Relaxed structures: Mg2CdZn2Se5

One point defect at a time was put into Mg2CdZn2Se5: Mg vacancy; Cd-on-Zn antisite; Se vacancy (next to 2 Cd and 2 Zn). The perfect cell has 30 atoms. Its lattice was held, and the atoms relaxed.

A neutral Mg vacancy in Mg2CdZn2Se5 (I-4m2), 30-atom cell, spin-polarized, relaxed in r2SCAN:
29
Lattice="4.1382 4.1382 0 8.2765 -4.1382 0 2.0691 2.0691 -14.7745" pbc="T T T"
Se 4.144 2.068 -13.148
Se 8.276 2.069 -13.141
Se 12.408 2.07 -13.148
Zn 2.069 2.069 -11.773
Zn 6.207 2.069 -11.765
Zn 10.346 2.07 -11.765
Se 6.207 0 -10.408
Se 10.351 0.003 -10.423
Se 6.202 4.136 -10.423
Mg 4.123 0.027 -8.865
Mg 8.292 -0.027 -8.865
Mg 4.138 4.138 -8.848
Se 8.341 -2.072 -7.364
Se 4.074 2.072 -7.364
Se 8.276 2.069 -7.378
Mg 10.401 2.02 -5.896
Mg 6.152 2.118 -5.896
Se 6.207 0 -4.375
Se 2.066 0.047 -4.338
Se 10.348 -0.047 -4.338
Zn 4.137 0.024 -3.034
Zn 8.278 -0.024 -3.034
Zn 4.138 4.138 -3.035
Se 8.276 2.069 -1.671
Se 8.259 -2.072 -1.639
Se 4.156 2.072 -1.639
Cd 6.195 -2.065 -0.003
Cd 2.069 2.069 -0.014
Cd 6.22 2.065 -0.003

A neutral Mg vacancy in Mg2CdZn2Se5 (I-4m2), 30-atom cell, spin-polarized, relaxed in PBEsol:
29
Lattice="4.1179 4.1179 0 8.2359 -4.1179 0 2.059 2.059 -14.7116" pbc="T T T"
Se 4.124 2.058 -13.105
Se 8.236 2.059 -13.099
Se 12.348 2.06 -13.105
Zn 2.059 2.059 -11.73
Zn 6.178 2.058 -11.725
Zn 10.294 2.06 -11.725
Se 6.177 0 -10.376
Se 10.303 0.004 -10.391
Se 6.169 4.114 -10.391
Mg 4.103 0.045 -8.811
Mg 8.251 -0.045 -8.811
Mg 4.118 4.118 -8.784
Se 8.381 -2.066 -7.281
Se 3.973 2.066 -7.281
Se 8.236 2.059 -7.333
Mg 10.374 1.986 -5.856
Mg 6.097 2.132 -5.856
Se 10.303 -0.118 -4.345
Se 6.177 0 -4.338
Se 2.051 0.118 -4.345
Zn 4.092 0.017 -3.03
Zn 8.262 -0.017 -3.03
Zn 4.118 4.118 -3.043
Se 8.236 2.059 -1.66
Se 8.219 -2.062 -1.635
Se 4.135 2.062 -1.635
Cd 6.166 -2.055 -0.014
Cd 2.059 2.059 -0.027
Cd 6.188 2.055 -0.014

A neutral Cd-on-Zn antisite in Mg2CdZn2Se5 (I-4m2), 30-atom cell, relaxed in r2SCAN:
30
Lattice="4.1382 4.1382 0 8.2765 -4.1382 0 2.0691 2.0691 -14.7745" pbc="T T T"
Cd 8.303 -0.019 -14.737
Cd 12.388 0.019 -14.737
Cd 8.276 4.138 -14.706
Se 4.142 2.086 -13.113
Se 8.273 2.052 -13.113
Se 12.415 2.069 -13.093
Zn 2.074 2.066 -11.765
Zn 6.207 2.069 -11.771
Zn 10.341 2.072 -11.765
Se 6.202 0.005 -10.417
Se 10.346 0 -10.415
Se 6.213 4.133 -10.417
Mg 4.138 0 -8.914
Mg 8.273 0.009 -8.92
Mg 4.142 4.129 -8.92
Se 8.276 -2.069 -7.437
Se 4.123 2.062 -7.41
Se 8.292 2.076 -7.41
Mg 10.324 -2.051 -5.912
Mg 6.207 2.069 -5.934
Mg 10.367 2.051 -5.912
Se 1.94 0.001 -4.452
Se 6.336 -0.001 -4.452
Se 10.346 0 -4.376
Cd 4.138 0 -2.988
Zn 8.312 -0.035 -2.994
Zn 12.379 0.035 -2.994
Se 8.276 -2.069 -1.624
Se 8.277 1.937 -1.541
Se 4.137 2.202 -1.541

A neutral Cd-on-Zn antisite in Mg2CdZn2Se5 (I-4m2), 30-atom cell, relaxed in PBEsol:
30
Lattice="4.1179 4.1179 0 8.2359 -4.1179 0 2.059 2.059 -14.7116" pbc="T T T"
Cd 8.259 -0.018 -14.675
Cd 12.331 0.018 -14.675
Cd 8.236 4.118 -14.647
Se 8.232 2.043 -13.071
Se 4.122 2.075 -13.071
Se 12.354 2.059 -13.051
Zn 2.064 2.057 -11.733
Zn 6.177 2.059 -11.739
Zn 10.29 2.061 -11.733
Se 6.171 0.005 -10.398
Se 10.295 0 -10.396
Se 6.183 4.113 -10.398
Mg 4.118 0 -8.887
Mg 8.232 0.009 -8.893
Mg 4.122 4.109 -8.893
Se 8.236 -2.059 -7.405
Se 4.101 2.052 -7.378
Se 8.252 2.065 -7.378
Mg 10.273 -2.039 -5.872
Mg 10.316 2.039 -5.872
Mg 6.177 2.059 -5.898
Se 1.929 0.001 -4.407
Se 6.306 -0.001 -4.407
Se 10.295 0 -4.327
Cd 4.118 0 -2.968
Zn 8.27 -0.034 -2.959
Zn 12.319 0.034 -2.959
Se 8.236 -2.059 -1.6
Se 8.236 1.935 -1.527
Se 4.117 2.183 -1.527

A neutral Se vacancy (next to 2 Cd and 2 Zn) in Mg2CdZn2Se5 (I-4m2), 30-atom cell, relaxed in r2SCAN:
29
Lattice="4.1382 4.1382 0 8.2765 -4.1382 0 2.0691 2.0691 -14.7745" pbc="T T T"
Cd 8.469 4.707 -14.495
Cd 4.403 3.506 -14.438
Se 12.294 1.91 -13.295
Se 8.239 2.22 -13.321
Zn 5.983 2.056 -12.299
Zn 10.223 2.093 -11.913
Zn 9.729 -2.083 -11.53
Se 6.107 0.095 -10.628
Se 6.088 4.042 -10.575
Se 10.262 0.009 -10.47
Mg 4.071 0.007 -9.025
Mg 8.138 0.056 -8.969
Mg 12.359 -0.054 -8.91
Se 8.259 -2.056 -7.459
Se 4.136 2.024 -7.398
Se 8.267 2.105 -7.434
Mg 10.349 2.066 -5.86
Mg 10.331 -2.08 -5.848
Mg 6.233 2.081 -5.822
Se 2.142 0.013 -4.289
Se 6.31 -0.013 -4.311
Se 10.413 -0.001 -4.317
Zn 8.377 -0.042 -2.87
Zn 4.269 0.058 -2.883
Zn 4.191 4.118 -2.875
Se 8.311 2.088 -1.581
Se 8.531 -2.129 -1.476
Se 4.293 2.103 -1.444
Cd 6.322 -2.055 -0.079

A neutral Se vacancy (next to 2 Cd and 2 Zn) in Mg2CdZn2Se5 (I-4m2), 30-atom cell, relaxed in PBEsol:
29
Lattice="4.1179 4.1179 0 8.2359 -4.1179 0 2.059 2.059 -14.7116" pbc="T T T"
Cd 4.387 3.494 -14.379
Cd 8.44 4.686 -14.427
Se 12.218 1.895 -13.26
Se 8.189 2.217 -13.28
Zn 5.92 2.045 -12.299
Zn 10.164 2.08 -11.875
Zn 9.665 -2.077 -11.493
Se 6.068 0.106 -10.626
Se 6.047 4.003 -10.569
Se 10.206 0.011 -10.447
Mg 4.043 0.005 -9.013
Mg 8.083 0.058 -8.949
Mg 4.062 4.06 -8.884
Se 8.222 -2.044 -7.43
Se 4.12 2.005 -7.364
Se 8.229 2.099 -7.404
Mg 10.281 -2.071 -5.812
Mg 6.208 2.073 -5.783
Mg 10.301 2.056 -5.826
Se 6.292 -0.015 -4.261
Se 10.371 -0.001 -4.267
Se 2.143 0.015 -4.234
Zn 8.345 -0.044 -2.833
Zn 4.261 0.061 -2.848
Zn 4.177 4.098 -2.843
Se 8.275 2.08 -1.557
Se 8.5 -2.122 -1.446
Se 4.285 2.096 -1.414
Cd 6.295 -2.042 -0.069
